Relaxed structures: Hg3Zn2Te5

In Hg3Zn2Te5, one Hg atom in 9 (site 2 of 2) was replaced by Ga, Ag or Cd. All runs used one cell of 30 atoms, in which the atoms and the lattice relaxed.

Hg3Zn2Te5 (C2), relaxed in r2SCAN:
{"group": "C2", "cell": {"a": 14.217, "b": 6.39, "c": 10.052, "beta": 134.69}, "sites": [["Hg", "2a", 0, 0.799, 0], ["Hg", "4c", 0.0955, 0.3011, 0.7904], ["Te", "2b", 0, 0.0184, 0.5], ["Te", "4c", 0.1153, 0.5496, 0.318], ["Te", "4c", 0.2051, 0.0669, 0.1137], ["Zn", "4c", 0.1991, 0.7987, 0.5952]]}

Ga substituting for Hg (site 2 of 2) in Hg3Zn2Te5 (C2), 1 in 9, relaxed in r2SCAN:
30
Lattice="-7.115 0 7.124 7.125 0 7.1341 7.12 9.5873 0.005" pbc="T T T"
Hg 4.304 5.15 1.531
Te 6.523 6.741 2.296
Zn 1.389 1.927 2.919
Te 3.562 3.316 3.567
Zn 5.714 8.319 4.281
Te 0.602 6.741 4.839
Te 0.614 0.367 4.953
Hg 2.821 5.15 5.603
Hg 9.991 8.292 5.633
Te 5.022 0.427 6.278
Te 5.004 6.806 6.326
Te -2.037 3.576 6.363
Ga 0.005 1.944 7.129
Hg 7.125 5.105 7.134
Hg 0.005 8.316 7.129
Te 2.047 3.576 7.896
Te 9.246 6.806 7.942
Te -5.012 0.427 7.98
Hg 4.268 1.897 8.592
Hg 4.259 8.292 8.635
Te -0.604 0.367 9.305
Te 6.487 3.505 9.395
Zn 1.396 5.078 10.005
Zn 8.536 8.319 9.987
Te 3.568 0.117 10.696
Te 3.567 6.463 10.696
Zn -1.379 1.927 11.339
Zn 5.739 5.078 11.387
Te 0.648 3.505 11.997
Hg 2.867 1.897 12.8

Ga substituting for Hg (site 2 of 2) in Hg3Zn2Te5 (C2), 1 in 9, relaxed in PBEsol:
30
Lattice="-7.0542 0 7.0642 7.059 0 7.069 7.0566 9.5 0.0024" pbc="T T T"
Hg 4.275 5.092 1.51
Te 6.461 6.682 2.27
Zn 1.371 1.915 2.892
Te 3.529 3.289 3.535
Zn 5.657 8.24 4.243
Te 0.598 6.682 4.799
Te 0.606 0.361 4.907
Hg -4.219 1.873 5.625
Hg 2.784 5.092 5.559
Hg 9.89 8.22 5.591
Te 4.975 0.421 6.22
Te -2.024 3.545 6.303
Te 4.95 6.735 6.27
Ga 0.002 1.924 7.067
Hg 7.059 5.059 7.069
Hg 0.002 8.24 7.067
Te 2.029 3.545 7.83
Te -4.97 0.421 7.914
Te 9.167 6.735 7.868
Hg 4.224 1.873 8.508
Hg 4.228 8.22 8.547
Te -0.601 0.361 9.226
Te 6.416 3.473 9.305
Zn 1.382 5.04 9.921
Zn 8.461 8.24 9.895
Te 3.532 0.122 10.601
Te 3.532 6.422 10.601
Zn -1.367 1.915 11.241
Zn 5.682 5.04 11.281
Te 0.648 3.473 11.898

Ag substituting for Hg (site 2 of 2) in Hg3Zn2Te5 (C2), 1 in 9, relaxed in r2SCAN:
30
Lattice="-7.0536 0 7.1227 7.1158 0 7.185 7.0847 9.5146 0.0311" pbc="T T T"
Hg 4.255 5.032 1.452
Te 6.463 6.642 2.296
Zn 1.411 1.861 2.908
Te 3.558 3.291 3.593
Zn 5.724 8.246 4.271
Te 0.605 0.355 4.912
Te 0.653 6.642 4.889
Hg 2.861 5.032 5.733
Hg 9.894 8.292 5.681
Te -2.005 3.549 6.327
Te 5.001 0.423 6.379
Te 5.002 6.777 6.362
Ag 0.031 1.865 7.154
Hg 7.116 5.085 7.185
Hg 0.031 8.228 7.154
Te -4.938 0.423 7.928
Te 2.067 3.549 7.981
Te 9.23 6.777 8.008
Hg 4.263 1.952 8.673
Hg 4.338 8.292 8.689
Te -0.543 0.355 9.396
Te 6.514 3.494 9.459
Zn 1.459 5.065 10.038
Zn 8.507 8.246 10.099
Te 3.589 0.123 10.746
Te 3.589 6.482 10.746
Zn -1.349 1.861 11.4
Zn 5.719 5.065 11.454
Te 0.664 3.494 12.033
Hg 2.915 1.952 12.82

Ag substituting for Hg (site 2 of 2) in Hg3Zn2Te5 (C2), 1 in 9, relaxed in PBEsol:
30
Lattice="-7.0029 0 7.0583 7.0549 0 7.1104 7.0289 9.4182 0.026" pbc="T T T"
Hg 4.226 4.984 1.437
Te 6.41 6.576 2.267
Zn 1.398 1.844 2.883
Te 3.527 3.265 3.555
Zn 5.679 8.168 4.229
Te 0.644 6.576 4.843
Te 0.599 0.36 4.882
Hg 9.811 8.201 5.624
Hg 2.829 4.984 5.674
Te 4.955 0.415 6.312
Te -1.988 3.5 6.275
Te 4.957 6.704 6.297
Ag 0.026 1.853 7.084
Hg 7.055 5.033 7.11
Hg 0.026 8.149 7.084
Te -4.903 0.415 7.857
Te 2.04 3.5 7.894
Te 9.153 6.704 7.924
Hg 4.228 1.928 8.581
Hg 4.298 8.201 8.597
Te -0.547 0.36 9.287
Te 6.453 3.458 9.361
Zn 1.442 5.011 9.936
Zn 8.431 8.168 9.992
Te 3.553 0.127 10.64
Te 3.553 6.42 10.64
Zn -1.346 1.844 11.286
Zn 5.665 5.011 11.344
Te 0.654 3.458 11.918
Hg 2.879 1.928 12.699

Cd substituting for Hg (site 2 of 2) in Hg3Zn2Te5 (C2), 1 in 9, relaxed in r2SCAN:
30
Lattice="-7.0848 0 7.1291 7.1254 0 7.1697 7.1051 9.5853 0.0203" pbc="T T T"
Hg 4.264 5.119 1.513
Te 6.491 6.707 2.293
Zn 1.406 1.906 2.898
Te 3.563 3.311 3.585
Zn 5.72 8.298 4.272
Te 0.633 0.322 4.883
Te 0.634 6.707 4.877
Hg 2.861 5.119 5.657
Hg 9.968 8.314 5.681
Te -2.084 3.62 6.333
Te 5.015 6.816 6.35
Te 5.017 0.429 6.352
Cd 0.02 1.915 7.149
Hg 0.02 8.3 7.149
Hg 7.125 5.103 7.17
Te -4.976 0.429 7.947
Te 2.125 3.62 7.966
Te 9.235 6.816 7.99
Hg 4.283 1.923 8.661
Hg 4.283 8.314 8.658
Te -0.592 0.322 9.416
Te 6.508 3.513 9.442
Zn 1.432 5.104 10.046
Zn 8.531 8.298 10.068
Te 3.583 0.116 10.734
Te 3.583 6.513 10.734
Zn -1.366 1.906 11.401
Zn 5.734 5.104 11.423
Te 0.658 3.513 12.026
Hg 2.883 1.923 12.808

Cd substituting for Hg (site 2 of 2) in Hg3Zn2Te5 (C2), 1 in 9, relaxed in PBEsol:
30
Lattice="-7.0307 0 7.0655 7.0645 0 7.0994 7.0476 9.5001 0.0169" pbc="T T T"
Hg 4.235 5.069 1.491
Te 6.435 6.649 2.264
Zn 1.394 1.893 2.871
Te 3.532 3.288 3.55
Zn 5.67 8.227 4.229
Te 0.628 0.319 4.84
Te 0.63 6.649 4.835
Hg 2.829 5.069 5.609
Hg 9.879 8.238 5.629
Te 4.971 0.421 6.29
Te -2.07 3.583 6.274
Te 4.969 6.75 6.288
Cd 0.017 1.897 7.082
Hg 7.065 5.061 7.099
Hg 0.017 8.229 7.082
Te -4.938 0.421 7.875
Te 2.104 3.583 7.891
Te 9.16 6.75 7.91
Hg 4.247 1.903 8.572
Hg 4.25 8.238 8.57
Te -0.594 0.319 9.324
Te 6.447 3.482 9.347
Zn 1.416 5.062 9.952
Zn 8.459 8.227 9.969
Te 3.549 0.121 10.632
Te 3.549 6.462 10.632
Zn -1.36 1.893 11.294
Zn 5.682 5.062 11.312
Te 0.651 3.482 11.918
Hg 2.851 1.903 12.692
